Relaxed structures: SmCrO4

In SmCrO4, a fraction x of the Cr atoms was replaced by Mo. Every composition used one cell of 12 atoms with 2 of these sites, and the atoms and the lattice relaxed.

SmCrO4 (I41/amd), spin-polarized, relaxed in PBEsol (our DFT code):
{"group": "I4_1/amd", "origin": 2, "cell": {"a": 7.274, "c": 6.297}, "sites": [["Cr", "4a", 0, 0.25, 0.875], ["O", "16h", 0, 0.0696, 0.71], ["Sm", "4b", 0, 0.25, 0.375]]}

SmCrO4 (I41/amd), spin-polarized, relaxed in r2SCAN (our DFT code):
{"group": "I4_1/amd", "origin": 2, "cell": {"a": 7.299, "c": 6.352}, "sites": [["Cr", "4a", 0, 0.25, 0.875], ["O", "16h", 0, 0.0712, 0.7083], ["Sm", "4b", 0, 0.25, 0.375]]}

SmMoO4 (I41/amd), spin-polarized, unstable to distortion according to a learned potential, relaxed in r2SCAN (VASP):
{"group": "I4_1/amd", "origin": 2, "cell": {"a": 7.503, "c": 6.718}, "sites": [["Mo", "4a", 0, 0.25, 0.875], ["O", "16h", 0, 0.0659, 0.7036], ["Sm", "4b", 0, 0.25, 0.375]]}
